Relaxed structures: Hf3MoC4

In Hf3MoC4, one C atom in 16 (next to 5 Hf and 1 Mo) was replaced by B, N or Si. All runs used one cell of 32 atoms, in which the atoms and the lattice relaxed.

Hf3MoC4 (P-1), relaxed in r2SCAN:
{"group": "P-1", "cell": {"a": 3.223, "b": 5.575, "c": 5.591, "alpha": 99.57, "beta": 106.73, "gamma": 90.0}, "sites": [["C", "2i", 0.1215, 0.8798, 0.2429], ["C", "2i", 0.3769, 0.6316, 0.7541], ["Hf", "1c", 0, 0.5, 0], ["Hf", "2i", 0.252, 0.2485, 0.5041], ["Mo", "1d", 0.5, 0, 0]]}

Hf3MoC4 (P-1), relaxed in PBEsol:
{"group": "P-1", "cell": {"a": 3.2, "b": 5.537, "c": 5.552, "alpha": 99.59, "beta": 106.73, "gamma": 90.0}, "sites": [["C", "2i", 0.121, 0.8802, 0.242], ["C", "2i", 0.3771, 0.6324, 0.7544], ["Hf", "1c", 0, 0.5, 0], ["Hf", "2i", 0.2523, 0.2487, 0.5047], ["Mo", "1d", 0.5, 0, 0]]}

Hf3MoC4 (P-1), relaxed in HSE06:
{"group": "P-1", "cell": {"a": 3.214, "b": 5.56, "c": 5.579, "alpha": 80.42, "beta": 73.28, "gamma": 90.0}, "sites": [["C", "2i", 0.1206, 0.8807, 0.7587], ["C", "2i", 0.3772, 0.6332, 0.2452], ["Hf", "1c", 0, 0.5, 0], ["Hf", "2i", 0.2524, 0.2484, 0.495], ["Mo", "1d", 0.5, 0, 0]]}

B substituting for C (next to 5 Hf and 1 Mo) in Hf3MoC4 (P-1), 1 in 16, relaxed in r2SCAN:
32
Lattice="4.3893 -1.6156 5.5018 5.3613 4.8442 -0.0032 -0.973 6.4593 5.5043" pbc="T T T"
Hf 2.454 3.22 1.377
C 0.965 1.62 2.045
Hf -0.484 3.224 2.746
Hf 4.884 4.852 2.746
B 3.446 -0.001 3.521
C 3.43 3.238 3.48
C 3.434 6.458 3.472
Hf 1.934 4.848 4.138
Hf 1.907 1.642 4.159
Hf 7.262 3.2 4.15
C 5.812 1.611 4.835
C 5.796 4.844 4.845
C 0.448 6.457 4.831
C 5.806 8.074 4.844
Mo 4.368 -0.012 5.448
Mo 4.378 3.26 5.501
Mo 4.397 6.441 5.501
Mo 4.381 9.689 5.512
C 2.967 1.623 6.165
C 8.331 3.221 6.164
C 2.97 4.844 6.162
C 2.966 8.077 6.159
Hf 1.474 6.466 6.847
Hf 6.858 4.842 6.866
Hf 6.853 8.077 6.877
C 5.352 3.23 7.528
C 5.358 6.456 7.518
C 5.343 9.686 7.523
Hf 3.927 4.817 8.241
Hf 3.922 8.097 8.237
C 7.818 8.065 8.977
Hf 6.32 6.456 9.633

B substituting for C (next to 5 Hf and 1 Mo) in Hf3MoC4 (P-1), 1 in 16, relaxed in PBEsol:
32
Lattice="4.3574 -1.6034 5.4629 5.3235 4.8099 -0.0035 -0.9665 6.4134 5.4666" pbc="T T T"
Hf 2.444 3.198 1.367
C 0.955 1.607 2.022
Hf 4.847 4.815 2.73
B 3.419 -0.001 3.492
C 3.407 3.212 3.458
C 3.41 6.413 3.453
Hf 1.889 1.631 4.126
Hf 7.209 3.179 4.119
Hf 1.917 4.813 4.107
C 5.763 1.602 4.804
C 5.753 4.81 4.812
C 0.438 6.41 4.801
C 5.759 8.018 4.811
Mo 4.344 -0.009 5.436
Mo 4.35 3.225 5.462
Mo 4.36 6.403 5.465
Mo 4.352 9.624 5.469
C 2.952 1.611 6.119
C 8.276 3.2 6.118
C 2.953 4.812 6.117
C 2.952 8.017 6.114
Hf 6.811 4.809 6.817
Hf 1.464 6.417 6.797
Hf 6.807 8.021 6.828
C 5.313 3.207 7.47
C 5.316 6.411 7.463
C 5.306 9.619 7.467
Hf 3.875 1.6 8.192
Hf 3.898 4.784 8.181
Hf 3.894 8.04 8.179
C 7.764 8.011 8.919
Hf 6.269 6.411 9.564

B substituting for C (next to 5 Hf and 1 Mo) in Hf3MoC4 (P-1), 1 in 16, relaxed in HSE06:
32
Lattice="4.3802 -1.6119 5.4885 5.3501 4.8312 -0.0037 -0.9717 6.4422 5.4908" pbc="T T T"
Hf 2.452 3.21 1.373
C 0.963 1.616 2.036
Hf 4.875 4.84 2.737
B 3.443 -0.002 3.525
C 3.426 3.23 3.481
C 3.429 6.441 3.472
Hf 7.24 3.189 4.142
Hf 1.925 4.836 4.127
Hf 1.896 1.64 4.154
C 5.791 1.604 4.828
C 5.774 4.829 4.838
C 0.437 6.441 4.822
C 5.783 8.055 4.838
Mo 4.354 -0.014 5.429
Mo 4.367 3.266 5.486
Mo 4.388 6.422 5.485
Mo 4.371 9.651 5.499
C 2.97 1.618 6.144
C 8.324 3.212 6.143
C 2.973 4.83 6.142
C 2.968 8.057 6.14
Hf 6.847 4.829 6.849
Hf 1.473 6.45 6.826
Hf 6.843 8.055 6.861
C 5.339 3.223 7.502
C 5.344 6.438 7.49
C 5.329 9.658 7.496
Hf 3.899 1.604 8.225
Hf 3.92 4.802 8.223
Hf 3.915 8.076 8.217
C 7.804 8.042 8.963
Hf 6.304 6.439 9.609

N substituting for C (next to 5 Hf and 1 Mo) in Hf3MoC4 (P-1), 1 in 16, relaxed in r2SCAN:
32
Lattice="4.3909 -1.6095 5.5018 5.346 4.8238 0.0099 -0.9591 6.4347 5.4928" pbc="T T T"
Hf 2.471 3.228 1.368
C 0.964 1.604 2.024
Hf 4.862 4.815 2.764
Hf 4.86 8.049 2.766
N 3.401 0 3.419
C 3.429 3.205 3.474
C 3.419 6.435 3.478
Hf 1.918 1.605 4.115
Hf 7.287 3.223 4.133
Hf 1.934 4.822 4.126
C 5.805 1.611 4.843
C 5.815 4.82 4.842
C 0.454 6.437 4.834
C 5.807 8.038 4.841
Mo 4.399 3.188 5.485
Mo 4.372 6.443 5.523
Mo 4.398 9.637 5.475
Mo 4.43 0.025 5.621
C 2.981 1.594 6.159
C 8.329 3.23 6.166
C 2.971 4.829 6.159
C 2.974 8.038 6.168
Hf 1.482 6.422 6.83
Hf 6.846 4.825 6.872
Hf 6.851 8.042 6.87
C 5.349 3.223 7.537
C 5.337 6.434 7.531
C 5.358 9.644 7.549
Hf 3.906 4.828 8.25
Hf 3.902 8.036 8.243
C 7.814 8.052 8.972
Hf 6.314 6.435 9.637

N substituting for C (next to 5 Hf and 1 Mo) in Hf3MoC4 (P-1), 1 in 16, relaxed in PBEsol:
32
Lattice="4.3581 -1.5979 5.4594 5.3106 4.7906 0.0066 -0.9551 6.3893 5.4532" pbc="T T T"
Hf 2.451 3.203 1.358
C 0.956 1.593 2.004
Hf 4.829 4.783 2.738
Hf 4.828 7.992 2.741
N 3.382 0.001 3.406
C 3.404 3.184 3.452
C 3.398 6.389 3.455
Hf 1.907 1.592 4.083
Hf 7.232 3.2 4.098
Hf 1.914 4.787 4.094
C 5.759 1.599 4.806
C 5.765 4.79 4.807
C 0.444 6.393 4.801
C 5.76 7.981 4.805
Mo 4.361 9.576 5.444
Mo 4.362 3.174 5.452
Mo 4.347 6.394 5.47
Mo 4.396 0.017 5.553
C 2.962 1.586 6.111
C 8.274 3.204 6.115
C 2.955 4.792 6.11
C 2.957 7.985 6.117
Hf 6.8 4.792 6.82
Hf 1.476 6.38 6.784
Hf 6.802 7.985 6.817
C 5.307 3.2 7.473
C 5.3 6.389 7.469
C 5.315 9.579 7.482
Hf 3.874 4.797 8.189
Hf 3.872 7.98 8.184
C 7.758 7.996 8.908
Hf 6.269 6.391 9.561

N substituting for C (next to 5 Hf and 1 Mo) in Hf3MoC4 (P-1), 1 in 16, relaxed in HSE06:
32
Lattice="4.3834 -1.6056 5.4892 5.3345 4.8097 0.011 -0.957 6.417 5.4792" pbc="T T T"
Hf 2.472 3.22 1.366
C 0.961 1.6 2.014
Hf 4.853 4.801 2.757
N 3.396 0 3.418
C 3.426 3.197 3.475
C 3.413 6.416 3.478
Hf 1.908 1.599 4.105
Hf 7.27 3.215 4.124
Hf 1.927 4.81 4.114
C 5.784 1.606 4.837
C 5.794 4.804 4.838
C 0.444 6.416 4.826
C 5.784 8.019 4.836
Mo 4.394 3.184 5.466
Mo 4.359 6.421 5.518
Mo 4.392 9.597 5.454
Mo 4.421 0.033 5.615
C 2.985 1.587 6.141
C 8.324 3.223 6.148
C 2.975 4.818 6.138
C 2.978 8.015 6.149
Hf 1.48 6.404 6.811
Hf 6.835 4.81 6.857
Hf 6.847 8.019 6.855
C 5.339 3.214 7.514
C 5.323 6.414 7.503
C 5.346 9.615 7.526
Hf 3.898 4.814 8.236
Hf 9.234 6.419 8.246
Hf 3.894 8.013 8.223
C 7.801 8.028 8.959
Hf 6.298 6.415 9.616

Si substituting for C (next to 5 Hf and 1 Mo) in Hf3MoC4 (P-1), 1 in 16, relaxed in r2SCAN:
32
Lattice="4.4176 -1.624 5.5441 5.4014 4.8885 -0.0021 -0.9835 6.5231 5.5588" pbc="T T T"
Hf 2.489 3.253 1.411
C 0.964 1.65 2.08
Hf 4.909 4.902 2.764
Hf 4.895 8.154 2.789
Si 3.453 -0.005 3.536
C 3.462 3.274 3.512
C 3.452 6.519 3.497
Hf 1.829 1.734 4.226
Hf 7.241 3.156 4.242
Hf 1.976 4.898 4.165
C 5.839 1.606 4.895
C 5.827 4.895 4.894
C 0.459 6.5 4.852
C 5.83 8.19 4.895
Mo 4.395 3.301 5.524
Mo 4.418 9.707 5.529
Mo 4.417 6.49 5.556
Mo 4.453 0.131 5.677
C 2.986 1.651 6.238
C 8.37 3.253 6.233
C 2.993 4.896 6.202
C 2.988 8.154 6.203
Hf 1.438 6.52 6.809
Hf 6.908 4.889 6.924
Hf 6.916 8.162 6.946
C 5.421 3.25 7.594
C 5.39 6.518 7.579
C 5.39 9.79 7.581
Hf 4.006 8.24 8.247
Hf 4.025 4.791 8.259
C 7.869 8.143 9.058
Hf 6.361 6.508 9.701

Si substituting for C (next to 5 Hf and 1 Mo) in Hf3MoC4 (P-1), 1 in 16, relaxed in PBEsol:
32
Lattice="4.3878 -1.615 5.51 5.3609 4.8486 -0.0026 -0.9736 6.4665 5.5159" pbc="T T T"
Hf 2.474 3.221 1.393
C 0.964 1.627 2.068
Hf 4.875 4.857 2.764
Si 3.428 -0.004 3.518
C 3.435 3.238 3.491
C 3.431 6.466 3.479
Hf 1.948 4.855 4.134
Hf 1.815 1.725 4.197
Hf 7.181 3.126 4.206
C 0.44 6.454 4.819
C 5.788 1.587 4.863
C 5.79 4.853 4.86
C 5.78 8.117 4.861
Mo 4.363 3.256 5.501
Mo 4.386 6.447 5.506
Mo 4.379 9.683 5.498
Mo 4.439 0.032 5.652
C 2.973 1.633 6.19
C 8.328 3.221 6.186
C 2.976 4.848 6.157
C 2.975 8.083 6.153
Hf 1.446 6.462 6.76
Hf 6.871 4.85 6.873
Hf 6.866 8.094 6.896
C 5.378 3.214 7.531
C 5.352 6.463 7.521
C 5.358 9.713 7.527
Hf 3.997 4.749 8.194
Hf 3.981 8.172 8.183
Hf 9.247 6.47 8.272
C 7.814 8.082 8.996
Hf 6.312 6.455 9.634

Si substituting for C (next to 5 Hf and 1 Mo) in Hf3MoC4 (P-1), 1 in 16, relaxed in HSE06:
32
Lattice="4.4085 -1.6175 5.5306 5.3926 4.8762 -0.0019 -0.9853 6.5107 5.5522" pbc="T T T"
Hf 2.487 3.249 1.415
C 0.961 1.652 2.073
Hf 4.899 4.893 2.745
Hf 4.885 8.137 2.792
Si 3.452 -0.006 3.538
C 3.46 3.268 3.512
C 3.442 6.502 3.496
Hf 1.817 1.729 4.218
Hf 7.222 3.15 4.235
Hf 1.976 4.889 4.154
C 0.445 6.482 4.848
C 5.814 1.6 4.89
C 5.799 4.882 4.892
C 5.808 8.181 4.894
Mo 4.391 3.323 5.5
Mo 4.417 9.654 5.51
Mo 4.405 6.443 5.556
Mo 4.437 0.186 5.676
C 2.991 1.645 6.22
C 8.36 3.253 6.213
C 2.995 4.894 6.185
C 2.991 8.14 6.189
Hf 1.429 6.509 6.797
Hf 6.89 4.877 6.917
Hf 6.906 8.146 6.935
C 5.414 3.247 7.576
C 5.373 6.502 7.558
C 5.376 9.767 7.561
Hf 4.017 4.778 8.246
Hf 3.995 8.224 8.232
C 7.852 8.126 9.05
Hf 6.345 6.493 9.68
